Computed properties of Cu2InGaO4 (P-6m2)

Cu2InGaO4 was modelled from CuInO2 (P63/mmc) by making a 2 + 2 superlattice of In and Ga (0001) planes.

VASP relaxed the cell in PBE, with PBE PAW potentials (O, Cu, Ga_d, In_d), a 520 eV cutoff, Gaussian smearing of 0.02 eV. A copy was also relaxed with the machine-learned potential MACE-MPA-0.

Computing times, on virtual CPUs of a shared server
Method | k-points | One run
PBE (VASP) | 9×9×1 | 5.2 min on 1 CPU
MACE-MPA-0 | n/a | under 1 s on 1 CPU
One run is the wall time to compute the 16-atom cell from scratch, at fixed geometry with those k-points, plus any analysis of its bands, orbitals and charges, which differs between methods.

Property | Method and value
Band gap (eV) | PBE gives 0.31
Formation energy (eV/atom) | PBE gives −1.185, MACE-MPA-0 gives −1.329
Volume per atom (Å³) | PBE gives 12.86, MACE-MPA-0 gives 12.95
Bulk modulus (GPa) | MACE-MPA-0 gives 129
Harmonic-mean electron mass (m_e) | PBE gives 0.459

In PBE the gap is indirect; the valence edge is mainly Cu d; the conduction edge is mainly Cu d and O s.

At 0 K, MACE-MPA-0 finds no imaginary vibration in a supercell of 64 atoms.

The crystal is hexagonal (P-6m2). Its primitive cell in fractional coordinates:
a, b, c = 3.19, 3.19, 23.35 Å; α, β, γ = 90°, 90°, 120°
O 0.3333 0.6667 0.0452
O 0.3333 0.6667 0.5453
O 0.6667 0.3333 0.2873
O 0.6667 0.3333 0.8033
O 0.3333 0.6667 0.2048
O 0.3333 0.6667 0.7047
O 0.6667 0.3333 0.4467
O 0.6667 0.3333 0.9627
Cu 0.6667 0.3333 0.367
Cu 0.6667 0.3333 0.883
Cu 0.3333 0.6667 0.125
Cu 0.3333 0.6667 0.625
Ga 0 0 0.004
Ga 0 0 0.246
In 0 0 0.496
In 0 0 0.754

In has 6 O at 2.17 Å; Ga has 6 O at 2.08 Å.